Relaxed structures: Zr2Ge

One point defect at a time was put into Zr2Ge: Ge vacancy (site 1 of 2); Ge vacancy (site 2 of 2); Zr vacancy (11-fold site). The perfect cell has 27 atoms. Its lattice was held, and the atoms relaxed.

Zr2Ge (P31m), relaxed in r2SCAN:
{"group": "P31m", "cell": {"a": 7.448, "c": 3.811}, "sites": [["Ge", "1a", 0, 0, 0.0001], ["Ge", "2b", "1/3", "2/3", 0.4998], ["Zr", "3c", 0, 0.4047, 0.0001], ["Zr", "3c", 0, 0.7428, 0.5]]}

Zr2Ge (P31m), relaxed in PBEsol:
{"group": "P31m", "cell": {"a": 7.388, "c": 3.76}, "sites": [["Ge", "1a", 0, 0, 0.9998], ["Ge", "2b", "1/3", "2/3", 0.5002], ["Zr", "3c", 0, 0.2583, 0.4999], ["Zr", "3c", 0, 0.5956, 0]]}

Zr2Ge (P31m), relaxed in r2SCAN+rVV10:
{"group": "P31m", "cell": {"a": 7.433, "c": 3.795}, "sites": [["Ge", "1a", 0, 0, 0.9999], ["Ge", "2b", "1/3", "2/3", 0.5002], ["Zr", "3c", 0, 0.2574, 0.5], ["Zr", "3c", 0, 0.5954, 0.9999]]}

A neutral Ge vacancy (site 1 of 2) in Zr2Ge (P31m), 27-atom cell, relaxed in r2SCAN:
{"group": "R3m", "cell": {"a": 12.901, "c": 11.433}, "sites": [["Ge", "3a", 0, 0, 0.3231], ["Ge", "3a", 0, 0, 0.6764], ["Ge", "18c", 0.0025, 0.3347, 0.1669], ["Zr", "9b", 0.0811, 0.1623, 0.8569], ["Zr", "9b", 0.0813, 0.1626, 0.1415], ["Zr", "9b", 0.0829, 0.1658, 0.5005], ["Zr", "9b", 0.1896, 0.3793, 0.67], ["Zr", "9b", 0.1987, 0.3973, 0.3355], ["Zr", "9b", 0.1996, 0.3993, 0.9955]]}

A neutral Ge vacancy (site 1 of 2) in Zr2Ge (P31m), 27-atom cell, relaxed in PBEsol:
{"group": "R3m", "cell": {"a": 12.797, "c": 11.281}, "sites": [["Ge", "3a", 0, 0, 0.3238], ["Ge", "3a", 0, 0, 0.6761], ["Ge", "18c", 0.0022, 0.3339, 0.167], ["Zr", "9b", 0.0813, 0.1626, 0.1415], ["Zr", "9b", 0.0817, 0.1633, 0.856], ["Zr", "9b", 0.0837, 0.1675, 0.501], ["Zr", "9b", 0.19, 0.3799, 0.669], ["Zr", "9b", 0.1983, 0.3966, 0.3354], ["Zr", "9b", 0.1997, 0.3995, 0.9966]]}

A neutral Ge vacancy (site 1 of 2) in Zr2Ge (P31m), 27-atom cell, relaxed in r2SCAN+rVV10:
{"group": "R3m", "cell": {"a": 12.874, "c": 11.386}, "sites": [["Ge", "3a", 0, 0, 0.3231], ["Ge", "3a", 0, 0, 0.6764], ["Ge", "18c", 0.0025, 0.3346, 0.1669], ["Zr", "9b", 0.0811, 0.1623, 0.8571], ["Zr", "9b", 0.0813, 0.1625, 0.1412], ["Zr", "9b", 0.083, 0.166, 0.5005], ["Zr", "9b", 0.1895, 0.3791, 0.67], ["Zr", "9b", 0.1986, 0.3972, 0.3354], ["Zr", "9b", 0.1997, 0.3995, 0.9954]]}

A neutral Ge vacancy (site 2 of 2) in Zr2Ge (P31m), 27-atom cell, relaxed in r2SCAN:
{"group": "R3", "cell": {"a": 12.901, "c": 11.433}, "sites": [["Ge", "3a", 0, 0, 0.4981], ["Ge", "3a", 0, 0, 0.8326], ["Ge", "9b", 0.0001, 0.3349, 0.8338], ["Ge", "9b", 0.0044, 0.6698, 0.0001], ["Zr", "9b", 0.0795, 0.8476, 0.1676], ["Zr", "9b", 0.0835, 0.8365, 0.5014], ["Zr", "9b", 0.0839, 0.5795, 0.4977], ["Zr", "9b", 0.1936, 0.4623, 0.0094], ["Zr", "9b", 0.196, 0.4652, 0.658], ["Zr", "9b", 0.1968, 0.4643, 0.3328]]}

A neutral Ge vacancy (site 2 of 2) in Zr2Ge (P31m), 27-atom cell, relaxed in PBEsol:
{"group": "R3", "cell": {"a": 12.797, "c": 11.281}, "sites": [["Ge", "3a", 0, 0, 0.1644], ["Ge", "3a", 0, 0, 0.8322], ["Ge", "9b", 0.0007, 0.3357, 0.1673], ["Ge", "9b", 0.0056, 0.6703, 0.3335], ["Zr", "9b", 0.0785, 0.8497, 0.5008], ["Zr", "9b", 0.0843, 0.8372, 0.8355], ["Zr", "9b", 0.0844, 0.5793, 0.8304], ["Zr", "9b", 0.194, 0.4626, 0.3429], ["Zr", "9b", 0.1964, 0.4658, 0.9914], ["Zr", "9b", 0.1969, 0.4636, 0.666]]}

A neutral Ge vacancy (site 2 of 2) in Zr2Ge (P31m), 27-atom cell, relaxed in r2SCAN+rVV10:
{"group": "R3", "cell": {"a": 12.874, "c": 11.386}, "sites": [["Ge", "3a", 0, 0, 0.4984], ["Ge", "3a", 0, 0, 0.8323], ["Ge", "9b", 0.0002, 0.335, 0.8338], ["Ge", "9b", 0.0047, 0.6699, 0.0001], ["Zr", "9b", 0.0793, 0.8481, 0.1677], ["Zr", "9b", 0.0836, 0.8367, 0.5015], ["Zr", "9b", 0.084, 0.5795, 0.4976], ["Zr", "9b", 0.1938, 0.4625, 0.0094], ["Zr", "9b", 0.1961, 0.4654, 0.658], ["Zr", "9b", 0.1968, 0.4642, 0.3328]]}

A neutral Zr vacancy (11-fold site) in Zr2Ge (P31m), 27-atom cell, relaxed in r2SCAN:
26
Lattice="7.4481 0 3.8111 -3.7241 6.4503 3.8111 -3.7241 -6.4503 3.8111" pbc="T T T"
Zr -1.488 -2.567 3.807
Ge -0.005 0 3.798
Ge 7.303 0 3.763
Zr -1.488 2.567 3.807
Zr 3.022 0 3.867
Zr -2.704 -4.841 5.651
Ge -3.695 -2.234 5.676
Ge 3.733 -2.196 5.708
Zr 0.959 -1.624 5.732
Zr 5.501 0 5.742
Zr 0.959 1.624 5.732
Ge -3.695 2.234 5.676
Ge 3.733 2.196 5.708
Zr -2.704 4.841 5.651
Ge 0.006 -4.233 5.775
Zr -1.999 0 5.752
Ge 0.006 4.233 5.775
Zr 2.226 -3.847 7.616
Zr -1.5 -2.633 7.634
Zr 3.048 0 7.59
Zr -1.5 2.633 7.634
Zr 2.226 3.847 7.616
Ge -0.051 0 7.668
Zr -2.083 0 9.451
Zr 1.038 -1.62 9.571
Zr 1.038 1.62 9.571

A neutral Zr vacancy (11-fold site) in Zr2Ge (P31m), 27-atom cell, relaxed in PBEsol:
26
Lattice="7.3884 0 3.7604 -3.6942 6.3986 3.7604 -3.6942 -6.3986 3.7604" pbc="T T T"
Ge -0.009 0 3.745
Ge 7.208 0 3.71
Zr -1.482 -2.544 3.757
Zr 3.006 0 3.807
Zr -1.482 2.544 3.757
Zr -2.676 -4.806 5.567
Ge -3.663 -2.221 5.608
Ge 3.704 -2.189 5.635
Ge -3.663 2.221 5.608
Ge 3.704 2.189 5.635
Zr -2.676 4.806 5.567
Ge 0.007 -4.197 5.692
Zr 0.962 -1.615 5.651
Zr -1.986 0 5.681
Zr 5.438 0 5.678
Zr 0.962 1.615 5.651
Ge 0.007 4.197 5.692
Zr 2.202 -3.815 7.516
Zr -1.478 -2.612 7.531
Zr 3.027 0 7.499
Zr -1.478 2.612 7.531
Zr 2.202 3.815 7.516
Ge -0.038 0 7.568
Zr -2.08 0 9.302
Zr 1.038 -1.606 9.457
Zr 1.038 1.606 9.457

A neutral Zr vacancy (11-fold site) in Zr2Ge (P31m), 27-atom cell, relaxed in r2SCAN+rVV10:
26
Lattice="7.4328 0 3.7952 -3.7164 6.437 3.7952 -3.7164 -6.437 3.7952" pbc="T T T"
Ge 7.282 0 3.746
Zr -1.485 -2.561 3.792
Ge -0.007 0 3.783
Zr 3.016 0 3.848
Zr -1.485 2.561 3.792
Zr -2.698 -4.831 5.626
Zr -2.698 4.831 5.626
Ge 0.005 -4.226 5.748
Ge -3.687 -2.23 5.655
Ge 3.725 -2.193 5.685
Zr 0.959 -1.623 5.707
Zr -1.997 0 5.733
Zr 5.486 0 5.72
Zr 0.959 1.623 5.707
Ge -3.687 2.23 5.655
Ge 3.725 2.193 5.685
Ge 0.005 4.226 5.748
Zr 2.221 -3.839 7.585
Zr -1.496 -2.628 7.601
Ge -0.045 0 7.637
Zr 3.042 0 7.561
Zr -1.496 2.628 7.601
Zr 2.221 3.839 7.585
Zr -2.082 0 9.404
Zr 1.039 -1.617 9.534
Zr 1.039 1.617 9.534
